Zr2Br7Cl (P1)

Zr2Br7Cl was derived from ZrCl4 (P2/c) by replacing 87.5% of the Cl by Br in an ordered pattern.

We optimised the atoms and lattice with plane-wave PBE+D3(BJ) in VASP. We then ran the hybrid HSE06@PBE (GPAW) on the result. For comparison we relaxed it with the machine-learned potential PET-MAD-S 1.6+D3(BJ).

Computing times, on virtual CPUs of a shared server
Method | k-points | One run
PBE+D3(BJ) (VASP) | 4×3×4 | not given
TPSS (Quantum ESPRESSO) | 4×3×4 | 8.4 min on 8 CPUs
HSE06@PBE (GPAW) | 2×2×2 | not given
PET-MAD-S 1.6+D3(BJ) | n/a | under 1 s on 1 CPU
One run is the wall time to compute the 10-atom cell from scratch, at fixed geometry with those k-points, plus any analysis of its bands, orbitals and charges, which differs between methods.

The formation energy's elemental references include the Br2 molecule.

Property | PBE+D3(BJ) | HSE06@PBE | PET-MAD-S 1.6+D3(BJ)
Band gap (eV) | 2.78 | 4.17 | n/a
Formation energy (eV/atom) | −1.669 | n/a | −1.864
Volume per atom (Å³) | 31.88 | n/a | 31.61
Bulk modulus (GPa) | n/a | n/a | 12

In PBE+D3(BJ) the gap is nearly direct; the valence edge is mainly Br p; the conduction edge is mainly Zr d. Local-orbital LDA in the program SIESTA disagrees on the volume per atom, giving 29.23 Å³.

At 0 K, PET-MAD-S 1.6+D3(BJ) finds no imaginary vibration in a supercell of 80 atoms.

{"space_group": "P1 (No. 1)", "abc_angstrom": [6.464, 6.625, 7.82], "angles": [90.01, 90.48, 107.82], "sites": [["Br", "1a", 0.9785, 0.2614, 0.3673], ["Br", "1a", 0.5091, 0.7615, 0.8869], ["Cl", "1a", 0.4936, 0.2151, 0.1015], ["Br", "1a", 0.0151, 0.7471, 0.6352], ["Br", "1a", 0.9949, 0.2403, 0.8928], ["Br", "1a", 0.4845, 0.2591, 0.6365], ["Br", "1a", 0.5145, 0.7422, 0.3636], ["Br", "1a", 0.0105, 0.7689, 0.1141], ["Zr", "1a", 0.2524, 0.0024, 0.8406], ["Zr", "1a", 0.7469, 0.0019, 0.1616]]}